Relaxed structures: Ba2Ag2AsSb

In Ba2Ag2AsSb, a fraction x of the Ba atoms was replaced by Sr. Every composition used one cell of 12 atoms with 4 of these sites, and the atoms and the lattice relaxed.

Ba2Ag2AsSb (Amm2), relaxed in r2SCAN (VASP):
{"group": "Amm2", "cell": {"a": 9.16, "b": 4.752, "c": 8.23}, "sites": [["Ag", "2a", 0, 0, 0.6667], ["Ag", "2b", 0.5, 0, 0.3333], ["As", "2a", 0, 0, 0.3334], ["Ba", "4c", 0.2408, 0, 0], ["Sb", "2b", 0.5, 0, 0.6667]]}

Ba2Ag2AsSb (Amm2), relaxed in PBEsol (VASP):
{"group": "Amm2", "cell": {"a": 8.998, "b": 4.691, "c": 8.122}, "sites": [["Ag", "2a", 0, 0, 0.6667], ["Ag", "2b", 0.5, 0, 0.3333], ["As", "2a", 0, 0, 0.3334], ["Ba", "4c", 0.2405, 0, 0], ["Sb", "2b", 0.5, 0, 0.6667]]}

Ba3SrAg4As2Sb2 (Cm), relaxed in PBEsol (VASP):
{"group": "Cm", "cell": {"a": 19.462, "b": 4.674, "c": 8.095, "beta": 114.56}, "sites": [["Ag", "2a", 0.0037, 0, 0.673], ["Ag", "2a", 0.0045, 0.5, 0.1691], ["Ag", "2a", 0.2459, 0.5, 0.0798], ["Ag", "2a", 0.2462, 0, 0.5788], ["As", "2a", 0.001, 0, 0.3317], ["As", "2a", 0.0023, 0.5, 0.8382], ["Ba", "2a", 0.1199, 0.5, 0.6199], ["Ba", "2a", 0.3799, 0, 0.3792], ["Ba", "2a", 0.38, 0.5, 0.8806], ["Sb", "2a", 0.2471, 0.5, 0.4122], ["Sb", "2a", 0.2485, 0, 0.9166], ["Sr", "2a", 0.121, 0, 0.121]]}

BaSrAg2AsSb (Imm2), relaxed in PBEsol (VASP):
{"group": "Imm2", "cell": {"a": 4.657, "b": 17.438, "c": 8.064}, "sites": [["Ag", "2a", 0, 0, 0.3346], ["Ag", "2b", 0, 0.5, 0.3322], ["Ag", "4d", 0, 0.2492, 0.6669], ["As", "4d", 0, 0.2489, 0.3338], ["Ba", "4d", 0, 0.1302, 0.0006], ["Sb", "2a", 0, 0, 0.664], ["Sb", "2b", 0, 0.5, 0.67], ["Sr", "4d", 0, 0.371, 0.9982]]}

BaSr3Ag4As2Sb2 (Cm), relaxed in PBEsol (VASP):
{"group": "Cm", "cell": {"a": 18.895, "b": 4.639, "c": 8.032, "beta": 115.12}, "sites": [["Ag", "2a", 0.0045, 0.5, 0.8395], ["Ag", "2a", 0.0055, 0, 0.3369], ["Ag", "2a", 0.2447, 0.5, 0.412], ["Ag", "2a", 0.2453, 0, 0.9115], ["As", "2a", 0.0016, 0.5, 0.1659], ["As", "2a", 0.0022, 0, 0.6715], ["Ba", "2a", 0.3803, 0, 0.3804], ["Sb", "2a", 0.2474, 0.5, 0.0793], ["Sb", "2a", 0.2478, 0, 0.5825], ["Sr", "2a", 0.1205, 0, 0.1189], ["Sr", "2a", 0.1207, 0.5, 0.6223], ["Sr", "2a", 0.3795, 0.5, 0.8794]]}

Sr2Ag2AsSb (Amm2), relaxed in r2SCAN (VASP):
{"group": "Amm2", "cell": {"a": 8.542, "b": 4.667, "c": 8.081}, "sites": [["Ag", "2a", 0, 0, 0.6667], ["Ag", "2b", 0.5, 0, 0.3333], ["As", "2a", 0, 0, 0.3334], ["Sb", "2b", 0.5, 0, 0.6667], ["Sr", "4c", 0.2409, 0, 0]]}

Sr2Ag2AsSb (Amm2), relaxed in PBEsol (VASP):
{"group": "Amm2", "cell": {"a": 8.405, "b": 4.62, "c": 7.998}, "sites": [["Ag", "2a", 0, 0, 0.6668], ["Ag", "2b", 0.5, 0, 0.3333], ["As", "2a", 0, 0, 0.3334], ["Sb", "2b", 0.5, 0, 0.6667], ["Sr", "4c", 0.2409, 0, 0]]}
